Orthorhombic HfZr2Ta5Si4 from first principles

The starting structure is that of Ta2Si (I4/mcm), with 1/8 of the Ta replaced by Hf and 1/4 of the Ta replaced by Zr in one ordered arrangement.

Method
r2SCAN: meta-GGA DFT (VASP), gave the structure
MACE-MPA-0: machine-learned potential, relaxed for itself
LDA: plane-wave DFT (GPAW), at the r2SCAN geometry

Computing times, on virtual CPUs of a shared Intel Xeon server
Method | k-points | One run
r2SCAN (VASP) | 8×8×4 | not given
r2SCAN (GPAW) | 8×8×4 | 8.1 min on 8 CPUs
LDA (GPAW) | 8×8×4 | 4.9 min on 8 CPUs
revTPSS (VASP) | 8×8×4 | not given
MACE-MPA-0 | n/a | under 1 s on 1 CPU
One run is the wall time to compute the 12-atom cell from scratch, at fixed geometry with those k-points, plus any analysis of its bands, orbitals and charges, which differs between methods.

The density of states is a broadened average over interpolated bands, and can be 20% or more from the value at the Fermi level itself.

Structure
data_HfZr2Ta5Si4
_symmetry_space_group_name_H-M 'Cmm2'
_symmetry_Int_Tables_number 35
_cell_length_a 5.131
_cell_length_b 9.028
_cell_length_c 8.802
_cell_angle_alpha 90
_cell_angle_beta 90
_cell_angle_gamma 90
loop_
_atom_site_label
_atom_site_fract_x
_atom_site_fract_y
_atom_site_fract_z
Si1 0.25 0.25 0.9978
Si2 0.25 0.25 0.4997
Zr1 0 0.5 0.0876
Zr2 0 0 0.5932
Hf1 0 0.5 0.4115
Ta1 0 0.1596 0.2489
Ta2 0 0.3403 0.7499
Ta3 0 0 0.9152

Properties
Formation energy (eV/atom): r2SCAN gives −0.661, MACE-MPA-0 gives −0.619
Volume per atom (Å³): r2SCAN gives 16.99, MACE-MPA-0 gives 17.20
Bulk modulus (GPa): MACE-MPA-0 gives 185
Density of states within 0.4 eV of E_F (states/eV per atom): r2SCAN gives 0.53, LDA gives 0.58

It has no band gap in r2SCAN, and the states at the Fermi level are mainly Ta d.

Stability
At 0 K, MACE-MPA-0 finds no imaginary vibration in a supercell of 48 atoms.